Relaxed structures: Mo3Al

In Mo3Al, one Al atom in 8 was replaced by Zn or In. All runs used one cell of 32 atoms, in which the atoms and the lattice relaxed.

Mo3Al (Pm-3n), relaxed in r2SCAN+D3(BJ):
{"group": "Pm-3n", "cell": {"a": 4.924}, "sites": [["Al", "2a", 0, 0, 0], ["Mo", "6d", 0, 0.25, 0.5]]}

Mo3Al (Pm-3n), relaxed in HSE03:
{"group": "Pm-3n", "cell": {"a": 4.923}, "sites": [["Al", "2a", 0, 0, 0], ["Mo", "6d", 0, 0.25, 0.5]]}

Mo3Al (Pm-3n), relaxed in HSE06:
{"group": "Pm-3n", "cell": {"a": 4.92}, "sites": [["Al", "2a", 0, 0, 0], ["Mo", "6d", 0, 0.25, 0.5]]}

Zn substituting for Al in Mo3Al (Pm-3n), 1 in 8, relaxed in r2SCAN:
{"group": "Im-3", "cell": {"a": 9.886}, "sites": [["Al", "6b", 0, 0, 0.5], ["Al", "8c", 0.25, 0.25, 0.25], ["Mo", "24g", 0, 0.125, 0.2496], ["Mo", "24g", 0, 0.375, 0.2502], ["Zn", "2a", 0, 0, 0]]}

Zn substituting for Al in Mo3Al (Pm-3n), 1 in 8, relaxed in PBEsol:
{"group": "Im-3", "cell": {"a": 9.834}, "sites": [["Al", "6b", 0, 0, 0.5], ["Al", "8c", 0.25, 0.25, 0.25], ["Mo", "24g", 0, 0.1249, 0.2495], ["Mo", "24g", 0, 0.375, 0.2502], ["Zn", "2a", 0, 0, 0]]}

Zn substituting for Al in Mo3Al (Pm-3n), 1 in 8, relaxed in r2SCAN+D3(BJ):
{"group": "Im-3", "cell": {"a": 9.842}, "sites": [["Al", "6b", 0, 0, 0.5], ["Al", "8c", 0.25, 0.25, 0.25], ["Mo", "24g", 0, 0.1249, 0.2496], ["Mo", "24g", 0, 0.375, 0.2502], ["Zn", "2a", 0, 0, 0]]}

Zn substituting for Al in Mo3Al (Pm-3n), 1 in 8, relaxed in HSE03:
{"group": "Im-3", "cell": {"a": 9.843}, "sites": [["Al", "6b", 0, 0, 0.5], ["Al", "8c", 0.25, 0.25, 0.25], ["Mo", "24g", 0, 0.125, 0.2499], ["Mo", "24g", 0, 0.375, 0.2502], ["Zn", "2a", 0, 0, 0]]}

Zn substituting for Al in Mo3Al (Pm-3n), 1 in 8, relaxed in HSE06:
{"group": "Im-3", "cell": {"a": 9.835}, "sites": [["Al", "6b", 0, 0, 0.5], ["Al", "8c", 0.25, 0.25, 0.25], ["Mo", "24g", 0, 0.125, 0.2499], ["Mo", "24g", 0, 0.375, 0.2502], ["Zn", "2a", 0, 0, 0]]}

In substituting for Al in Mo3Al (Pm-3n), 1 in 8, relaxed in r2SCAN:
{"group": "Im-3", "cell": {"a": 9.93}, "sites": [["Al", "6b", 0, 0, 0.5], ["Al", "8c", 0.25, 0.25, 0.25], ["In", "2a", 0, 0, 0], ["Mo", "24g", 0, 0.1264, 0.2548], ["Mo", "24g", 0, 0.3752, 0.2504]]}

In substituting for Al in Mo3Al (Pm-3n), 1 in 8, relaxed in PBEsol:
{"group": "Im-3", "cell": {"a": 9.876}, "sites": [["Al", "6b", 0, 0, 0.5], ["Al", "8c", 0.25, 0.25, 0.25], ["In", "2a", 0, 0, 0], ["Mo", "24g", 0, 0.1263, 0.2547], ["Mo", "24g", 0, 0.3752, 0.2503]]}

In substituting for Al in Mo3Al (Pm-3n), 1 in 8, relaxed in r2SCAN+D3(BJ):
{"group": "Im-3", "cell": {"a": 9.885}, "sites": [["Al", "6b", 0, 0, 0.5], ["Al", "8c", 0.25, 0.25, 0.25], ["In", "2a", 0, 0, 0], ["Mo", "24g", 0, 0.1263, 0.2547], ["Mo", "24g", 0, 0.3753, 0.2504]]}

In substituting for Al in Mo3Al (Pm-3n), 1 in 8, relaxed in HSE03:
{"group": "Im-3", "cell": {"a": 9.885}, "sites": [["Al", "6b", 0, 0, 0.5], ["Al", "8c", 0.25, 0.25, 0.25], ["In", "2a", 0, 0, 0], ["Mo", "24g", 0, 0.1264, 0.2548], ["Mo", "24g", 0, 0.3753, 0.2504]]}

In substituting for Al in Mo3Al (Pm-3n), 1 in 8, relaxed in HSE06:
{"group": "Im-3", "cell": {"a": 9.878}, "sites": [["Al", "6b", 0, 0, 0.5], ["Al", "8c", 0.25, 0.25, 0.25], ["In", "2a", 0, 0, 0], ["Mo", "24g", 0, 0.1264, 0.2548], ["Mo", "24g", 0, 0.3753, 0.2504]]}
